Relaxed structures: MgTi2Pt2CuZn2

One point defect at a time was put into MgTi2Pt2CuZn2: Cu-on-Ti antisite; Zn-on-Ti antisite; Pt vacancy (8-fold site). The perfect cell has 32 atoms. Its lattice was held, and the atoms relaxed.

MgTi2Pt2CuZn2 (P-4m2), relaxed in r2SCAN:
{"group": "P-4m2", "cell": {"a": 4.353, "c": 6.2}, "sites": [["Cu", "1c", 0.5, 0.5, 0.5], ["Mg", "1a", 0, 0, 0], ["Pt", "1b", 0.5, 0.5, 0], ["Pt", "1d", 0, 0, 0.5], ["Ti", "2g", 0, 0.5, 0.2652], ["Zn", "2g", 0, 0.5, 0.7426]]}

MgTi2Pt2CuZn2 (P-4m2), relaxed in PBEsol:
{"group": "P-4m2", "cell": {"a": 4.328, "c": 6.181}, "sites": [["Cu", "1c", 0.5, 0.5, 0.5], ["Mg", "1a", 0, 0, 0], ["Pt", "1b", 0.5, 0.5, 0], ["Pt", "1d", 0, 0, 0.5], ["Ti", "2g", 0, 0.5, 0.2653], ["Zn", "2g", 0, 0.5, 0.7419]]}

MgTi2Pt2CuZn2 (P-4m2), relaxed in r2SCAN+SOC:
{"group": "P-4m2", "cell": {"a": 4.352, "c": 6.192}, "sites": [["Cu", "1c", 0.5, 0.5, 0.5], ["Mg", "1a", 0, 0, 0], ["Pt", "1b", 0.5, 0.5, 0], ["Pt", "1d", 0, 0, 0.5], ["Ti", "2g", 0, 0.5, 0.2651], ["Zn", "2g", 0, 0.5, 0.7427]]}

A neutral Cu-on-Ti antisite in MgTi2Pt2CuZn2 (P-4m2), 32-atom cell, relaxed in r2SCAN:
32
Lattice="8.7059 0 0 0 -8.7059 0 -4.3529 4.3529 -6.2" pbc="T T T"
Mg 4.353 -4.082 -6.068
Mg 4.353 -0.271 -6.068
Ti 4.353 2.176 -4.657
Zn -2.158 -4.364 -4.598
Zn 2.158 -4.364 -4.598
Ti 0 -2.176 -4.567
Zn -2.158 0.011 -4.598
Zn 2.158 0.011 -4.598
Ti 0 2.176 -4.534
Cu 4.353 -2.176 -4.394
Cu -2.224 -2.176 -3.2
Cu 2.224 -2.176 -3.2
Cu 2.219 -6.529 -3.098
Cu 6.487 -6.529 -3.098
Pt 4.353 -4.424 -3.075
Pt 0 -4.305 -3.102
Pt 0 -0.048 -3.102
Pt 4.353 0.071 -3.075
Zn 0 -6.529 -1.707
Zn 4.353 -2.176 -1.654
Zn 4.353 -6.529 -1.588
Ti 2.148 -4.309 -1.642
Ti 6.557 -4.309 -1.642
Ti 2.148 -0.044 -1.642
Ti 6.557 -0.044 -1.642
Zn 0 -2.176 -1.517
Pt 2.209 -6.529 -0.047
Pt 6.497 -6.529 -0.047
Mg 4.353 -4.332 -0.017
Pt 2.202 -2.176 -0.005
Pt 6.504 -2.176 -0.005
Mg 4.353 -0.021 -0.017

A neutral Cu-on-Ti antisite in MgTi2Pt2CuZn2 (P-4m2), 32-atom cell, relaxed in PBEsol:
32
Lattice="8.6561 0 0 0 -8.6561 0 -4.328 4.328 -6.1814" pbc="T T T"
Mg 4.328 -4.078 -6.061
Mg 4.328 -0.25 -6.061
Zn -2.146 -4.344 -4.579
Zn 2.146 -4.344 -4.579
Ti 0 -2.164 -4.561
Zn -2.146 0.016 -4.579
Zn 2.146 0.016 -4.579
Ti 4.328 2.164 -4.639
Ti 0 2.164 -4.508
Cu 4.328 -2.164 -4.398
Cu -2.205 -2.164 -3.194
Cu 2.205 -2.164 -3.194
Cu 2.214 -6.492 -3.081
Cu 6.442 -6.492 -3.081
Pt 4.328 -4.397 -3.068
Pt 0 -4.276 -3.092
Pt 0 -0.052 -3.092
Pt 4.328 0.069 -3.068
Zn 0 -6.492 -1.703
Zn 4.328 -2.164 -1.66
Zn 4.328 -6.492 -1.574
Ti 2.139 -4.285 -1.639
Ti 6.517 -4.285 -1.639
Ti 2.139 -0.043 -1.639
Ti 6.517 -0.043 -1.639
Zn 0 -2.164 -1.515
Pt 2.188 -6.492 -0.04
Pt 6.468 -6.492 -0.04
Mg 4.328 -4.298 -0.015
Pt 2.191 -2.164 -0.004
Pt 6.465 -2.164 -0.004
Mg 4.328 -0.03 -0.015

A neutral Zn-on-Ti antisite in MgTi2Pt2CuZn2 (P-4m2), 32-atom cell, relaxed in r2SCAN:
32
Lattice="8.7059 0 0 0 -8.7059 0 -4.3529 4.3529 -6.2" pbc="T T T"
Mg 4.353 -4.156 -6.114
Mg 4.353 -0.197 -6.114
Zn -2.158 -4.37 -4.6
Zn 2.158 -4.37 -4.6
Ti 0 -2.176 -4.583
Zn -2.158 0.017 -4.6
Zn 2.158 0.017 -4.6
Ti 4.353 2.176 -4.644
Ti 0 2.176 -4.525
Zn 4.353 -2.176 -4.401
Cu -2.193 -2.176 -3.177
Cu 2.193 -2.176 -3.177
Cu 2.218 -6.529 -3.091
Cu 6.488 -6.529 -3.091
Pt 4.353 -4.413 -3.077
Pt 0 -4.307 -3.106
Pt 0 -0.046 -3.106
Pt 4.353 0.06 -3.077
Zn 0 -6.529 -1.692
Zn 4.353 -6.529 -1.583
Ti 2.159 -4.316 -1.644
Ti 6.546 -4.316 -1.644
Zn 4.353 -2.176 -1.62
Ti 2.159 -0.037 -1.644
Ti 6.546 -0.037 -1.644
Zn 0 -2.176 -1.529
Pt 2.201 -6.529 -0.044
Pt 6.505 -6.529 -0.044
Mg 4.353 -4.328 -0.011
Pt 2.195 -2.176 -0.002
Pt 6.511 -2.176 -0.002
Mg 4.353 -0.025 -0.011

A neutral Zn-on-Ti antisite in MgTi2Pt2CuZn2 (P-4m2), 32-atom cell, relaxed in PBEsol:
32
Lattice="8.6561 0 0 0 -8.6561 0 -4.328 4.328 -6.1814" pbc="T T T"
Mg 4.328 -4.148 -6.104
Mg 4.328 -0.18 -6.104
Zn -2.146 -4.35 -4.582
Zn 2.146 -4.35 -4.582
Ti 0 -2.164 -4.576
Zn -2.146 0.022 -4.582
Zn 2.146 0.022 -4.582
Ti 4.328 2.164 -4.625
Ti 0 2.164 -4.5
Zn 4.328 -2.164 -4.405
Cu -2.176 -2.164 -3.172
Cu 2.176 -2.164 -3.172
Cu 2.211 -6.492 -3.075
Cu 6.445 -6.492 -3.075
Pt 4.328 -4.387 -3.069
Pt 0 -4.279 -3.096
Pt 0 -0.049 -3.096
Pt 4.328 0.059 -3.069
Zn 0 -6.492 -1.689
Zn 4.328 -6.492 -1.57
Ti 2.149 -4.291 -1.641
Ti 6.507 -4.291 -1.641
Zn 4.328 -2.164 -1.625
Ti 2.149 -0.037 -1.641
Ti 6.507 -0.037 -1.641
Zn 0 -2.164 -1.528
Pt 2.181 -6.492 -0.038
Pt 6.475 -6.492 -0.038
Mg 4.328 -4.296 -0.01
Pt 2.184 -2.164 -0.001
Pt 6.472 -2.164 -0.001
Mg 4.328 -0.032 -0.01

A neutral Pt vacancy (8-fold site) in MgTi2Pt2CuZn2 (P-4m2), 32-atom cell, relaxed in r2SCAN:
{"group": "I-4m2", "cell": {"a": 8.706, "c": 12.4}, "sites": [["Cu", "8h", 0.2493, 0.2507, 0.75], ["Mg", "2a", 0, 0, 0], ["Mg", "2b", 0, 0, 0.5], ["Mg", "4f", 0, 0.5, 0.5051], ["Pt", "2d", 0, 0.5, 0.75], ["Pt", "4e", 0, 0, 0.2495], ["Pt", "8g", 0.2499, 0.2499, 0.5], ["Ti", "8i", 0, 0.2486, 0.6339], ["Ti", "8i", 0, 0.2588, 0.1368], ["Zn", "8i", 0, 0.2493, 0.871], ["Zn", "8i", 0, 0.2619, 0.3664]]}

A neutral Pt vacancy (8-fold site) in MgTi2Pt2CuZn2 (P-4m2), 32-atom cell, relaxed in PBEsol:
{"group": "I-4m2", "cell": {"a": 8.656, "c": 12.363}, "sites": [["Cu", "8g", 0.2484, 0.2484, 0], ["Mg", "2c", 0, 0.5, 0.25], ["Mg", "2d", 0, 0.5, 0.75], ["Mg", "4e", 0, 0, 0.2451], ["Pt", "2a", 0, 0, 0], ["Pt", "4f", 0, 0.5, 0.0003], ["Pt", "8h", 0.2499, 0.2501, 0.75], ["Ti", "8i", 0, 0.2412, 0.3871], ["Ti", "8i", 0, 0.2514, 0.8838], ["Zn", "8i", 0, 0.2379, 0.6157], ["Zn", "8i", 0, 0.2508, 0.1208]]}

A neutral Pt vacancy (8-fold site) in MgTi2Pt2CuZn2 (P-4m2), 32-atom cell, relaxed in r2SCAN+SOC:
{"group": "I-4m2", "cell": {"a": 8.703, "c": 12.384}, "sites": [["Cu", "8g", 0.2493, 0.2493, 0], ["Mg", "2c", 0, 0.5, 0.25], ["Mg", "2d", 0, 0.5, 0.75], ["Mg", "4e", 0, 0, 0.2449], ["Pt", "2a", 0, 0, 0], ["Pt", "4f", 0, 0.5, 0.0006], ["Pt", "8h", 0.25, 0.25, 0.25], ["Ti", "8i", 0, 0.2416, 0.3866], ["Ti", "8i", 0, 0.2514, 0.8838], ["Zn", "8i", 0, 0.2384, 0.6165], ["Zn", "8i", 0, 0.2507, 0.1211]]}
